Relaxed structures: HfVO4

Films of HfVO4 with (001) faces were cut to different thicknesses. Each has the bulk's composition, and bare surfaces. Indices refer to the conventional cell of the ordered crystal (P21/c). The in-plane lattice was held at the bulk's, and all atoms relaxed.

The (001) surface of HfVO4 (P21/c), 4.9 Å film, spin-polarized, relaxed in r2SCAN:
12
Lattice="4.879 0 0 0 5.2212 0 0 0 17.3465" pbc="T T F"
O 1.092 2.028 6.592
O 1.088 4.6 6.59
V 0.474 3.316 7.546
Hf 2.096 0.703 7.751
O 3.72 2.008 8.214
O 3.718 4.615 8.211
O 1.249 2.005 9.135
O 1.246 4.619 9.132
Hf 2.87 3.313 9.595
V 4.492 0.705 9.8
O 3.878 1.99 10.756
O 3.875 4.639 10.754

The (001) surface of HfVO4 (P21/c), 4.9 Å film, spin-polarized, relaxed in PBEsol:
12
Lattice="4.9255 0 0 0 5.1387 0 0 0 17.3465" pbc="T T F"
O 1.091 1.994 6.605
O 1.09 4.529 6.605
V 0.487 3.261 7.589
Hf 2.116 0.692 7.759
O 3.763 1.977 8.205
O 3.763 4.545 8.205
O 1.251 1.975 9.142
O 1.251 4.547 9.142
Hf 2.897 3.261 9.588
V 4.527 0.692 9.758
O 3.924 1.96 10.742
O 3.923 4.563 10.742

The (001) surface of HfVO4 (P21/c), 9.7 Å film, spin-polarized, relaxed in r2SCAN:
24
Lattice="4.879 0 0 0 5.2212 0 0 0 22.2069" pbc="T T F"
O 0.58 0.109 6.43
O 0.917 2.697 6.562
V 0.05 3.976 7.332
Hf 1.882 1.235 7.611
O 3.338 2.822 7.931
O 3.475 0.128 8.505
O 1.006 4.747 8.826
O 1.077 2.111 9.169
Hf 2.591 3.662 9.624
V 4.674 0.863 9.943
O 3.494 1.939 10.616
O 3.967 4.572 10.878
O 1.087 0.649 11.329
O 1.56 3.282 11.591
V 0.38 4.358 12.264
Hf 2.463 1.559 12.583
O 3.977 3.11 13.038
O 4.048 0.474 13.38
O 1.579 5.093 13.702
O 1.716 2.399 14.275
Hf 3.172 3.986 14.596
V 0.125 1.245 14.875
O 4.137 2.524 15.645
O 4.474 5.112 15.777

The (001) surface of HfVO4 (P21/c), 9.7 Å film, spin-polarized, relaxed in PBEsol:
24
Lattice="4.9255 0 0 0 5.1387 0 0 0 22.2069" pbc="T T F"
O 0.916 2.395 6.516
O 0.697 4.941 6.583
V 0.196 3.57 7.519
Hf 1.939 1.032 7.666
O 3.402 2.635 7.921
O 3.583 5.111 8.492
O 0.988 2.158 9.046
O 1.111 4.67 8.951
Hf 2.688 3.524 9.663
V 4.711 0.777 9.896
O 3.42 1.795 10.612
O 4.112 4.39 10.865
O 0.991 0.749 11.342
O 1.682 3.344 11.595
V 0.391 4.361 12.311
Hf 2.415 1.615 12.544
O 4.114 2.981 13.161
O 3.991 0.469 13.255
O 1.519 0.028 13.715
O 1.7 2.504 14.286
Hf 3.163 4.107 14.541
V 4.907 1.569 14.688
O 4.405 0.198 15.623
O 4.186 2.744 15.691
